Computed properties of SnPo (F-43m)

SnPo was modelled from CdPo (F-43m) by replacing Cd by Sn.

How was it computed?
Our DFT code relaxed the cell in r2SCAN, with our DFT code's soft PAW datasets, plane waves to 600 eV, Gaussian smearing of 0.1 eV. A copy was also relaxed with PBEsol (our DFT code), r2SCAN+SOC (our DFT code) and PBEsol+SOC (VASP).

Computing times, on virtual CPUs of a shared AMD EPYC server
Method | k-points | One run
r2SCAN (our DFT code) | 9×9×9 | 26 s on 1 CPU
r2SCAN (VASP) | 9×9×9 | not given
PBEsol (our DFT code) | 9×9×9 | 19 s on 1 CPU
PBEsol+SOC (VASP) | 9×9×9 | not given
SCAN+rVV10 (VASP) | 9×9×9 | not given
r2SCAN+SOC (our DFT code) | 9×9×9 | 72 s on 1 CPU
HSE06 (our DFT code) | 9×9×9 | 2.4 min on 8 CPUs
One run is the wall time to compute the 2-atom cell from scratch, at fixed geometry with those k-points, plus any analysis of its bands, orbitals and charges, which differs between methods.

Spin-orbit coupling splits the 6p bands of Po by 2 eV or more, so the gaps, masses and densities of states of a method without it are rough. The Fermi velocity is from interpolated bands, which at times puts it 10 to 20% too low. The density of states is a broadened average over interpolated bands, and can be 20% or more from the value at the Fermi level itself.

Where are the atoms?
Cubic, F-43m (No. 216), with a = 7.286 Å
Sn 4a (0, 0, 0)
Po 4c (1/4, 1/4, 1/4)

What does the calculation predict?
Property | Method and value
Formation energy (eV/atom) | r2SCAN gives 0.132, PBEsol gives 0.153, r2SCAN+SOC gives 0.181, PBEsol+SOC gives 0.184
Volume per atom (Å³) | r2SCAN gives 48.35, PBEsol gives 46.51, r2SCAN+SOC gives 48.80, PBEsol+SOC gives 47.11
Density of states at E_F (states/eV per atom) | r2SCAN gives 0.27, PBEsol gives 0.37, r2SCAN+SOC gives 0.35, PBEsol+SOC gives 0.38
Highest phonon at Γ (cm⁻¹) | PBEsol gives 103
Mean Fermi velocity (10⁵ m/s) | r2SCAN gives 4.1, PBEsol gives 4.6, r2SCAN+SOC gives 5.1, PBEsol+SOC gives 5.3

It has no band gap in r2SCAN, and the states at the Fermi level are mainly Sn p and Po p.

What is known of its stability?
At 0 K, r2SCAN finds almost no stiffness against one strain. In r2SCAN it is unstable against its elements.